Relaxed structures: RuNiAgAl2

One point defect at a time was put into RuNiAgAl2: Al-on-Ru antisite; Ni-on-Ru antisite; Al-on-Ag antisite. The perfect cell has 25 atoms. Its lattice was held, and the atoms relaxed.

RuNiAgAl2 (I4mm), relaxed in PBE (VASP):
{"group": "I4mm", "cell": {"a": 3.151, "c": 14.403}, "sites": [["Ag", "2a", 0, 0, 0.0054], ["Al", "2a", 0, 0, 0.1924], ["Al", "2a", 0, 0, 0.8033], ["Ni", "2a", 0, 0, 0.6183], ["Ru", "2a", 0, 0, 0.3805]]}

A neutral Al-on-Ru antisite in RuNiAgAl2 (I4mm), 25-atom cell, relaxed in PBE (VASP):
{"group": "I4", "cell": {"a": 7.045, "c": 14.403}, "sites": [["Ag", "2a", 0, 0, 0.5973], ["Ag", "8c", 0.1045, 0.6922, 0.0938], ["Al", "2a", 0, 0, 0.1894], ["Al", "2a", 0, 0, 0.4187], ["Al", "2a", 0, 0, 0.7968], ["Al", "8c", 0.1, 0.695, 0.3008], ["Al", "8c", 0.105, 0.7028, 0.9077], ["Ni", "2a", 0, 0, 0.9837], ["Ni", "8c", 0.1005, 0.6944, 0.4806], ["Ru", "8c", 0.1069, 0.6972, 0.7206]]}

A neutral Ni-on-Ru antisite in RuNiAgAl2 (I4mm), 25-atom cell, relaxed in PBE (VASP):
{"group": "I4", "cell": {"a": 7.045, "c": 14.403}, "sites": [["Ag", "2a", 0, 0, 0.5957], ["Ag", "8c", 0.0989, 0.705, 0.0953], ["Al", "2a", 0, 0, 0.4139], ["Al", "2a", 0, 0, 0.7972], ["Al", "8c", 0.0988, 0.7031, 0.2958], ["Al", "8c", 0.1017, 0.6995, 0.9065], ["Ni", "2a", 0, 0, 0.219], ["Ni", "2a", 0, 0, 0.9792], ["Ni", "8c", 0.0995, 0.697, 0.4813], ["Ru", "8c", 0.1008, 0.6993, 0.7198]]}

A neutral Al-on-Ag antisite in RuNiAgAl2 (I4mm), 25-atom cell, relaxed in PBE (VASP):
{"group": "I4", "cell": {"a": 7.045, "c": 14.403}, "sites": [["Ag", "8c", 0.0952, 0.7014, 0.4933], ["Al", "2a", 0, 0, 0.0079], ["Al", "2a", 0, 0, 0.2006], ["Al", "2a", 0, 0, 0.8031], ["Al", "8c", 0.0976, 0.6961, 0.3088], ["Al", "8c", 0.1014, 0.6992, 0.694], ["Ni", "2a", 0, 0, 0.3792], ["Ni", "8c", 0.0969, 0.7149, 0.8853], ["Ru", "2a", 0, 0, 0.6188], ["Ru", "8c", 0.098, 0.7037, 0.1162]]}
